Tetragonal CrMn2GaN from first principles

CrMn2GaN was derived from CrMn2GaN (Pmm2; itself made from Mn3GaN by substitution) by rearranging the Cr and Mn atoms into a pattern of space group P42/mmc.

The DFT code relaxed the cell in LDA, with the DFT code's soft PAW datasets, plane waves to 420 eV, Gaussian smearing of 0.1 eV. A copy was also relaxed with the machine-learned potential SevenNet-l3i5.

Computing times, on virtual CPUs of a shared Intel Xeon (Granite Rapids) server
Method | k-points | One run
LDA | 8×8×4 | 1.8 min on 2 CPUs
SevenNet-l3i5 | n/a | 1 s on 1 CPU
One run is the wall time to compute the 10-atom cell from scratch, at fixed geometry with those k-points, plus any analysis of its bands, orbitals and charges, which differs between methods.

The density of states is a broadened average over interpolated bands, and can be 20% or more from the value at the Fermi level itself. The formation energy's elemental references include antiferromagnetic fcc Mn. Bulk CrMn2GaN (P42/mmc order) was computed with parallel spins. At its relaxed geometry under LDA, one antiparallel start ends within 15 meV per magnetic atom, so the true order is left open.

Property | LDA | SevenNet-l3i5
Formation energy (eV/atom) | −0.463 | −0.372
Spin moment per atom (μB) | 0.31 | n/a
Volume per atom (Å³) | 10.20 | 11.04
Bulk modulus (GPa) | n/a | 231
Density of states within 0.4 eV of E_F (states/eV per atom) | 1.04 | n/a

It has no band gap in LDA, and the states at the Fermi level are mainly Mn d and Cr d. r2SCAN in a DFT program has no result, as it didn't converge within the allowed steps.

At 0 K, SevenNet-l3i5 finds it unstable, with imaginary vibration at the zone centre (down to 47i cm⁻¹).

Tetragonal, P42/mmc (No. 131), with a = 3.715 Å, c = 7.391 Å
N 2b (1/2, 1/2, 0)
Cr 2c (0, 1/2, 0)
Mn 2f (1/2, 1/2, 1/4), 2d (1/2, 0, 0)
Ga 2e (0, 0, 1/4)